Relaxed structures: TaNbVN3

In TaNbVN3, one Ta atom in 4 was replaced by Na, Sb or Hf. All runs used one cell of 24 atoms, in which the atoms and the lattice relaxed.

TaNbVN3 (P3m1), relaxed in r2SCAN (VASP):
{"group": "P3m1", "cell": {"a": 2.891, "c": 8.406}, "sites": [["N", "1b", "1/3", "2/3", 0.3324], ["N", "1b", "1/3", "2/3", 0.6791], ["N", "1b", "1/3", "2/3", 0.9888], ["Nb", "1a", 0, 0, 0.5063], ["Ta", "1a", 0, 0, 0.1604], ["V", "1a", 0, 0, 0.8331]]}

Na substituting for Ta in TaNbVN3 (P3m1), 1 in 4, relaxed in r2SCAN (VASP):
{"group": "P3m1", "cell": {"a": 5.807, "c": 8.324}, "sites": [["N", "1a", 0, 0, 0.0051], ["N", "1a", 0, 0, 0.3199], ["N", "1a", 0, 0, 0.6718], ["N", "3d", 0.0127, 0.5064, 0.0152], ["N", "3d", 0.0127, 0.5064, 0.6639], ["N", "3d", 0.5009, 0.0018, 0.3216], ["Na", "1c", "2/3", "1/3", 0.8393], ["Nb", "1c", "2/3", "1/3", 0.4995], ["Nb", "3d", 0.1678, 0.3356, 0.4936], ["Ta", "3d", 0.1708, 0.3416, 0.8395], ["V", "1c", "2/3", "1/3", 0.1633], ["V", "3d", 0.1691, 0.3382, 0.1665]]}

Na substituting for Ta in TaNbVN3 (P3m1), 1 in 4, relaxed in LDA (VASP):
{"group": "P3m1", "cell": {"a": 5.737, "c": 8.229}, "sites": [["N", "1a", 0, 0, 0.0072], ["N", "1a", 0, 0, 0.3193], ["N", "1a", 0, 0, 0.6708], ["N", "3d", 0.0129, 0.5064, 0.6632], ["N", "3d", 0.0133, 0.5066, 0.0164], ["N", "3d", 0.501, 0.0019, 0.321], ["Na", "1c", "2/3", "1/3", 0.8395], ["Nb", "1c", "2/3", "1/3", 0.4993], ["Nb", "3d", 0.1677, 0.3354, 0.4933], ["Ta", "3d", 0.17, 0.34, 0.8396], ["V", "1c", "2/3", "1/3", 0.1633], ["V", "3d", 0.1689, 0.3377, 0.1666]]}

Sb substituting for Ta in TaNbVN3 (P3m1), 1 in 4, relaxed in r2SCAN (VASP):
{"group": "P3m1", "cell": {"a": 5.794, "c": 8.501}, "sites": [["N", "1a", 0, 0, 0.0063], ["N", "1a", 0, 0, 0.3191], ["N", "1a", 0, 0, 0.6717], ["N", "3d", 0.0014, 0.5007, 0.3218], ["N", "3d", 0.0144, 0.5072, 0.6558], ["N", "3d", 0.0166, 0.5083, 0.023], ["Nb", "1c", "2/3", "1/3", 0.4921], ["Nb", "3d", 0.1675, 0.3351, 0.4917], ["Sb", "1c", "2/3", "1/3", 0.8416], ["Ta", "3d", 0.1671, 0.3343, 0.839], ["V", "1c", "2/3", "1/3", 0.1709], ["V", "3d", 0.1685, 0.337, 0.1681]]}

Sb substituting for Ta in TaNbVN3 (P3m1), 1 in 4, relaxed in LDA (VASP):
{"group": "P3m1", "cell": {"a": 5.731, "c": 8.401}, "sites": [["N", "1a", 0, 0, 0.0083], ["N", "1a", 0, 0, 0.3187], ["N", "1a", 0, 0, 0.6705], ["N", "3d", 0.0011, 0.5005, 0.3211], ["N", "3d", 0.0153, 0.5076, 0.6554], ["N", "3d", 0.0174, 0.5087, 0.024], ["Nb", "1c", "2/3", "1/3", 0.4919], ["Nb", "3d", 0.1673, 0.3347, 0.4915], ["Sb", "1c", "2/3", "1/3", 0.8416], ["Ta", "3d", 0.1671, 0.3341, 0.8393], ["V", "1c", "2/3", "1/3", 0.1706], ["V", "3d", 0.1682, 0.3364, 0.1682]]}

Hf substituting for Ta in TaNbVN3 (P3m1), 1 in 4, relaxed in r2SCAN (VASP):
{"group": "P3m1", "cell": {"a": 5.801, "c": 8.408}, "sites": [["Hf", "1c", "2/3", "1/3", 0.8395], ["N", "1a", 0, 0, 0.0103], ["N", "1a", 0, 0, 0.3207], ["N", "1a", 0, 0, 0.668], ["N", "3d", 0.001, 0.5005, 0.3214], ["N", "3d", 0.0025, 0.5013, 0.6644], ["N", "3d", 0.003, 0.5015, 0.0142], ["Nb", "1c", "2/3", "1/3", 0.4934], ["Nb", "3d", 0.1671, 0.3342, 0.4935], ["Ta", "3d", 0.1665, 0.3331, 0.8395], ["V", "1c", "2/3", "1/3", 0.168], ["V", "3d", 0.1676, 0.3353, 0.167]]}

Hf substituting for Ta in TaNbVN3 (P3m1), 1 in 4, relaxed in LDA (VASP):
{"group": "P3m1", "cell": {"a": 5.734, "c": 8.308}, "sites": [["Hf", "1c", "2/3", "1/3", 0.8397], ["N", "1a", 0, 0, 0.0113], ["N", "1a", 0, 0, 0.3201], ["N", "1a", 0, 0, 0.6675], ["N", "3d", 0.0009, 0.5004, 0.3209], ["N", "3d", 0.0029, 0.5015, 0.664], ["N", "3d", 0.0033, 0.5017, 0.0151], ["Nb", "1c", "2/3", "1/3", 0.4933], ["Nb", "3d", 0.167, 0.334, 0.4932], ["Ta", "3d", 0.1667, 0.3333, 0.8397], ["V", "1c", "2/3", "1/3", 0.1679], ["V", "3d", 0.1675, 0.335, 0.1672]]}
